VTi3Si3Ge (Pm)

This crystal was derived from NbTi3Si3Ge (Pm; itself made from TiSi by substitution) by replacing Nb by V.

How was it computed?
The geometry is from PBEsol (420 eV cutoff) under symmetry constraints. Single-point runs followed with r2SCAN+SOC. Values from the machine-learned potential PET-OMAD-S follow a separate relaxation.

Computing times, on virtual CPUs of a shared Intel Xeon (Granite Rapids) server
Method | k-points | One run
PBEsol | 8×10×5 | 2.4 min on 1 CPU
r2SCAN+SOC | 8×10×5 | 9.4 min on 2 CPUs
PET-OMAD-S | n/a | under 1 s on 1 CPU
One run is the wall time to compute the 8-atom cell from scratch, at fixed geometry with those k-points, plus any analysis of its bands, orbitals and charges, which differs between methods.

The density of states is a broadened average over interpolated bands, and can be 20% or more from the value at the Fermi level itself.

What does the calculation predict?
Method | Formation energy (eV/atom) | Volume per atom (Å³) | Bulk modulus (GPa) | Density of states at E_F (states/eV per atom)
PBEsol | −0.518 | 14.16 | n/a | 0.63
r2SCAN+SOC | n/a | n/a | n/a | 0.56
PET-OMAD-S | −0.519 | 14.19 | 131 | n/a

It has no band gap in PBEsol, and the states at the Fermi level are mainly Ti d and V d.

What is known of its stability?
At 0 K, PET-OMAD-S finds no imaginary vibration in a supercell of 32 atoms.

Where are the atoms?
The crystal is monoclinic (Pm). Its primitive cell in POSCAR format:
VTi3Si3Ge
1.0
4.3016 0 -0.0586
0 3.531 0
-0.3342 0 7.4644
Si Ti Ge V
3 3 1 1
Direct
0.4375 0 0.7463
0.4735 0 0.2516
0.959 0.5 0.7444
0.4412 0.5 0.4998
0.4474 0.5 0.0001
0.9464 0 0.9912
0.9529 0.5 0.2553
0.9361 0 0.5113